Crystal record: Ta2VO6 (P-31m)

The starting structure is a calculated one from the Alexandria database (agm005709856).

Structure relaxed by r2SCAN in the program VASP. Also run on that structure: the hybrid HSE06 (VASP) and PBEsol+SOC (VASP). Relaxed separately: PBEsol (Quantum ESPRESSO).

Computing times, on virtual CPUs of a shared Intel Xeon server
Method | k-points | One run
r2SCAN (VASP) | 6×6×6 | not given
r2SCAN (GPAW) | 6×6×6 | 6.9 min on 4 CPUs
PBEsol (Quantum ESPRESSO) | 6×6×6 | not given
PBEsol+SOC (VASP) | 6×6×6 | not given
TASK (VASP) | 6×6×6 | not given
HSE12s (VASP) | 3×3×3 | not given
HSE06 (VASP) | 4×4×4 | not given
PBEsol+DMFT (w2dynamics) | 8×8×8 | not given
One run is the wall time to compute the 9-atom cell from scratch, at fixed geometry with those k-points, plus any analysis of its bands, orbitals and charges, which differs between methods. Semilocal runs correct the energies, forces and stresses of HSE06 (VASP) for a coarse k-mesh, and a single run's time leaves them out. DMFT's k-points and times are for primitive cells, which can have fewer atoms, and one run covers its bands and all the iterations of its loop.

The HSE06 k-mesh is coarse, which can put its gap about 0.1 eV off. Bulk Ta2VO6 was computed with parallel spins. At its relaxed geometry under PBEsol, one antiparallel start ends within 15 meV per magnetic atom, so the true order is left open. That test may not hold for r2SCAN, which finds much larger moments.

Band gap (eV): r2SCAN gives 0.74, HSE06 gives 1.93, PBEsol gives 0.00, PBEsol+SOC gives 0.13
Formation energy (eV/atom): r2SCAN gives −2.894, PBEsol gives −2.598
Spin moment per atom (μB): r2SCAN gives 0.33, HSE06 gives 0.33, PBEsol gives 0.33, PBEsol+SOC gives 0.33
Volume per atom (Å³): r2SCAN gives 11.69, PBEsol gives 11.17

In r2SCAN the valence edge is mainly V d; the conduction edge is mainly Ta d and V d. Dynamical mean-field theory (PBEsol+DMFT in w2dynamics; U = 5.8 eV and J = 0.64 eV on V d; a static U of 8 eV on O p) describes the paramagnet at 600 K. Such results depend on U and J, and a gap is typically 0.6 eV off. The paramagnet is an insulator, whose states are 88% V d just below the gap and 9% just above. It has a gap of about 2.3 eV and unscreened d moments of up to 3.0 μB.

At 0 K, the machine-learned potential PET-OMat-S finds it unstable, with imaginary vibration at the zone centre (down to 25i cm⁻¹).

data_Ta2VO6
_symmetry_space_group_name_H-M 'P-31m'
_symmetry_Int_Tables_number 162
_cell_length_a 5.215
_cell_length_b 5.215
_cell_length_c 4.467
_cell_angle_alpha 90
_cell_angle_beta 90
_cell_angle_gamma 120
loop_
_atom_site_label
_atom_site_fract_x
_atom_site_fract_y
_atom_site_fract_z
O1 0 0.3503 0.2355
V1 0 0 0.5
Ta1 0.3333 0.6667 0

Ta has 6 O at 2.00 Å; V has 6 O at 2.18 Å.